Tetragonal Ta2FeZn from first principles

Ta2FeZn was derived from Ti2FeZn (P4/mmm) by replacing Ti by Ta.

Method
PBEsol: plane-wave DFT (GPAW), gave the structure
HSE06: hybrid DFT (VASP), at the PBEsol geometry
MACE-MPA-0: machine-learned potential, relaxed for itself
r2SCAN: meta-GGA DFT (GPAW), relaxed for itself

Computing times, on virtual CPUs of a shared Intel Xeon server
Method | k-points | One run
PBEsol (GPAW) | 12×12×6 | 3.3 min on 2 CPUs
r2SCAN (GPAW) | 12×12×6 | 3 min on 6 CPUs
OFR2 (VASP) | 12×12×6 | not given
HSE06 (VASP) | 10×10×6 | not given
M06-SX (VASP) | 10×10×6 | not given
RPA@r2SCAN (VASP) | n/a | not given
MACE-MPA-0 | n/a | under 1 s on 1 CPU
One run is the wall time to compute the 4-atom cell from scratch, at fixed geometry with those k-points, plus any analysis of its bands, orbitals and charges, which differs between methods. HSE06 (VASP) takes its exact exchange from every second k-point along each axis. M06-SX (VASP) takes its exact exchange from every second k-point along each axis. The RPA's time for a cell covers about twenty starts of its program, on the primitive cell and several k-meshes, which count as one run.

The properties listed below are for a state with no moment on Fe. The Fermi velocity is from interpolated bands, which at times puts it 10 to 20% too low. HSE06 tends to make a metal's bands too wide and its moments too large, so a GGA is often nearer to measurement. The density of states is a broadened average over interpolated bands, and can be 20% or more from the value at the Fermi level itself.

Structure
The crystal is tetragonal (P4/mmm). Its primitive cell in POSCAR format:
Ta2FeZn
1.0
2.8644 0 0
0 2.8644 0
0 0 7.1743
Ta Fe Zn
2 1 1
Direct
0 0 0.2283
0 0 0.7717
0.5 0.5 0
0.5 0.5 0.5

Properties
Property | PBEsol | HSE06 | MACE-MPA-0 | r2SCAN
Formation energy (eV/atom) | −0.019 | n/a | −0.008 | 0.123
Volume per atom (Å³) | 14.72 | n/a | 15.16 | 14.99
Bulk modulus (GPa) | 200 | n/a | 166 | 194
Density of states at E_F (states/eV per atom) | 0.80 | 0.44 | n/a | 0.72
Shear modulus (GPa) | 83 | n/a | 49 | 82
Debye temperature from elasticity (K) | 336 | n/a | 260 | 334
Highest phonon at Γ (cm⁻¹) | n/a | n/a | 171 | 209
Mean Fermi velocity (10⁵ m/s) | 3.1 | 5.4 | n/a | 3.3

It has no band gap in PBEsol, and the states at the Fermi level are mainly Fe d and Ta d. It has none in HSE06 or M06-SX either.

Stability
At 0 K, PBEsol in the program VASP finds no imaginary vibration at the zone centre, though MACE-MPA-0 finds it unstable, with imaginary vibration in a supercell of 64 atoms (down to 32i cm⁻¹). The RPA's numerical error is about 5 meV per atom in a crystal with a clear gap and 15 in one without, or at times three times that, so it doesn't resolve smaller differences. Its formation energies count from magnetic elements whose own energies can be 0.1 to 0.2 eV per atom off. In RPA@r2SCAN (VASP), at the PBEsol geometry and so with some strain energy, this crystal's formation energy from the elements is 0.029 eV/atom.